Relaxed structures: V3Ga

In V3Ga, one Ga atom in 8 was replaced by Al, Zn or Cd. All runs used one cell of 32 atoms, in which the atoms and the lattice relaxed.

Al substituting for Ga in V3Ga (Pm-3n), 1 in 8, spin-polarized, relaxed in PBE (VASP):
{"group": "Im-3", "cell": {"a": 9.578}, "sites": [["Al", "2a", 0, 0, 0], ["Ga", "6b", 0, 0, 0.5], ["Ga", "8c", 0.25, 0.25, 0.25], ["V", "24g", 0, 0.2491, 0.1257], ["V", "24g", 0, 0.2499, 0.3757]]}

Zn substituting for Ga in V3Ga (Pm-3n), 1 in 8, spin-polarized, relaxed in PBE (VASP):
{"group": "Im-3", "cell": {"a": 9.568}, "sites": [["Ga", "6b", 0, 0, 0.5], ["Ga", "8c", 0.25, 0.25, 0.25], ["V", "24g", 0, 0.2494, 0.3732], ["V", "24g", 0, 0.2523, 0.1233], ["Zn", "2a", 0, 0, 0]]}

Cd substituting for Ga in V3Ga (Pm-3n), 1 in 8, spin-polarized, relaxed in PBE (VASP):
{"group": "Im-3", "cell": {"a": 9.615}, "sites": [["Cd", "2a", 0, 0, 0], ["Ga", "6b", 0, 0, 0.5], ["Ga", "8c", 0.25, 0.25, 0.25], ["V", "24g", 0, 0.2476, 0.3735], ["V", "24g", 0, 0.2607, 0.125]]}
